In8P5As3 (Pm)

In8P5As3 was modelled from Ga8P5As3 (Pm; itself made from GaP by substitution) by replacing Ga by In.

How was it computed?
Structure relaxed by PBE in the program VASP. Also run on that structure: r2SCAN+rVV10 (VASP). Relaxed separately: the machine-learned potential SevenNet-0+D3(BJ).

Computing times, on virtual CPUs of a shared server
Method | k-points | One run
PBE (VASP) | 4×3×4 | 3.2 min on 8 CPUs
r2SCAN+rVV10 (VASP) | 4×3×4 | 10 min on 8 CPUs
SevenNet-0+D3(BJ) | n/a | under 1 s on 1 CPU
One run is the wall time to compute the 16-atom cell from scratch, at fixed geometry with those k-points, plus any analysis of its bands, orbitals and charges, which differs between methods.

The formation energy's elemental references include orthorhombic P.

Where are the atoms?
The crystal is monoclinic (Pm). Its primitive cell in extended XYZ format, in Å:
16
Lattice="6.9986 0 -0.0004 0 8.5343 0 -0.0004 0 7.3863" pbc="T T T"
P 4.383 4.267 4.903
P 0.866 4.267 2.455
P 4.365 2.154 1.257
P 0.872 0 2.427
P 4.365 6.38 1.257
In 3.562 2.184 6.184
In 0.06 0 4.87
In 3.562 6.35 6.184
In 6.97 4.267 4.87
In 3.468 4.267 2.478
In 6.963 2.139 1.28
In 3.467 0 2.396
In 6.963 6.395 1.28
As 0.893 2.151 6.171
As 4.391 0 4.903
As 0.893 6.384 6.171

What is known of its stability?
At 0 K, SevenNet-0+D3(BJ) finds no imaginary vibration in a supercell of 32 atoms.

What does the calculation predict?
Property | PBE | SevenNet-0+D3(BJ) | r2SCAN+rVV10
Band gap (eV) | 0.07 | n/a | 0.48
Formation energy (eV/atom) | −0.225 | −0.167 | n/a
Volume per atom (Å³) | 27.57 | 26.36 | n/a
Bulk modulus (GPa) | n/a | 59 | n/a

The PBE gap is so narrow that the bands may be crossed or inverted. Local-orbital PBE in the program CP2K has no result, as it failed a test of convergence. The hybrid HSE06@PBE in the program GPAW has no result, as it needs a gap in the underlying bands, and they have none.